Computed properties of Cs2Rb2BeP2 (R-3m)

The starting structure is a calculated one from the Open Quantum Materials Database.

How was it computed?
r2SCAN: meta-GGA DFT (our DFT code), gave the structure
HSE06: hybrid DFT (our DFT code), relaxed for itself
PBEsol: plane-wave DFT (VASP), relaxed for itself

Computing times, on virtual CPUs of a shared AMD EPYC server
Method | k-points | One run
r2SCAN (our DFT code) | 5×5×5 | 37 s on 1 CPU
PBEsol (VASP) | 5×5×5 | not given
r2SCAN+D4 (VASP) | 5×5×5 | not given
RS-DDH (VASP) | 3×3×3 | not given
HSE06 (our DFT code) | 3×3×3 | 41 s on 1 CPU
One run is the wall time to compute the 7-atom cell from scratch, at fixed geometry with those k-points, plus any analysis of its bands, orbitals and charges, which differs between methods. One run of RS-DDH (VASP) leaves out the run for its permittivity. Semilocal runs correct the energies, forces and stresses of HSE06 (our DFT code) for a coarse k-mesh, and a single run's time leaves them out.

The formation energy's elemental references include orthorhombic P. The HSE06 k-mesh is coarse, which can put its gap about 0.05 eV off.

What does the calculation predict?
Band gap (eV): r2SCAN gives 1.25, HSE06 gives 1.54, PBEsol gives 0.94
Formation energy (eV/atom): r2SCAN gives −0.500, HSE06 gives −0.394, PBEsol gives −0.350
Volume per atom (Å³): r2SCAN gives 38.69, HSE06 gives 38.75, PBEsol gives 37.01
Mean static permittivity: r2SCAN gives 8.6
Bulk modulus (GPa): HSE06 gives 15, PBEsol gives 16
Harmonic-mean electron mass (m_e): r2SCAN gives 0.327, HSE06 gives 0.307, PBEsol gives 0.290

In r2SCAN the gap is indirect; the valence edge is mainly P p; the conduction edge is mainly Cs s, Rb s and P s. The hybrid RS-DDH in the program VASP disagrees on the band gap, giving 2.16 eV.

What is known of its stability?
At 0 K, r2SCAN finds no imaginary vibration at the zone centre.

Where are the atoms?
{"space_group": "R-3m (No. 166, hexagonal axes)", "abc_angstrom": [5.891, 5.891, 27.031], "angles": [90, 90, 120], "sites": [["Be", "3a", 0, 0, 0], ["P", "6c", 0, 0, 0.0736], ["Rb", "6c", 0, 0, 0.3702], ["Cs", "6c", 0, 0, 0.2081]]}